Relaxed structures: HfZrNb2O8

One point defect at a time was put into HfZrNb2O8: O vacancy (site 4 of 6); Nb vacancy. The perfect cell has 24 atoms. Its lattice was held, and the atoms relaxed.

A neutral O vacancy (site 4 of 6) in HfZrNb2O8 (Pmm2), 24-atom cell, relaxed in PBEsol (VASP):
23
Lattice="-3.5519 0 -5.0617 3.5519 0 -5.0617 0 -7.083 0" pbc="T T T"
O 0 -1.781 -8.439
Nb -1.42 -5.315 -7.802
Nb 1.42 -5.315 -7.802
Nb -1.756 -1.753 -7.467
Nb 1.756 -1.753 -7.467
O -1.735 -3.497 -6.59
O 1.735 -3.497 -6.59
O -1.748 -0.027 -6.562
O 1.748 -0.027 -6.562
O 0 -5.328 -6.224
O 0 -1.751 -5.968
Hf 0 -7.003 -4.987
Zr 0 -3.612 -5.011
O -1.81 -7.07 -3.994
O 1.81 -7.07 -3.994
O -1.794 -3.585 -3.99
O 1.794 -3.585 -3.99
O 0 -5.34 -3.655
O 0 -1.748 -3.393
O 0 -5.322 -0.951
O 0 -1.757 -0.974
Hf 0 -7.032 -0.005
Zr 0 -3.601 -0.007

A neutral Nb vacancy in HfZrNb2O8 (Pmm2), 24-atom cell, relaxed in PBEsol (VASP):
23
Lattice="-3.5519 0 -5.0617 3.5519 0 -5.0617 0 -7.083 0" pbc="T T T"
Hf 0.007 -6.969 -10.059
O -0.303 -1.728 -9.222
O -0.213 -5.256 -9.042
Nb -1.776 -5.107 -7.582
O 0.031 -1.849 -6.804
O -0.322 -5.437 -6.399
O -1.776 -3.399 -6.23
O 1.776 -3.45 -6.107
O -1.776 -0.513 -5.893
O 1.776 -0.193 -5.918
Zr 0.02 -3.579 -5.114
Hf -0.007 -6.969 -4.997
O 0.303 -1.728 -4.161
O 0.213 -5.256 -3.98
O -1.776 -3.243 -3.752
O 1.776 -3.482 -3.539
O -1.776 -0.172 -3.546
O 1.776 -6.995 -3.263
Nb -1.776 -1.812 -2.565
Nb 1.776 -1.71 -2.58
O -0.031 -1.849 -1.743
O 0.322 -5.437 -1.337
Zr -0.02 -3.579 -0.053
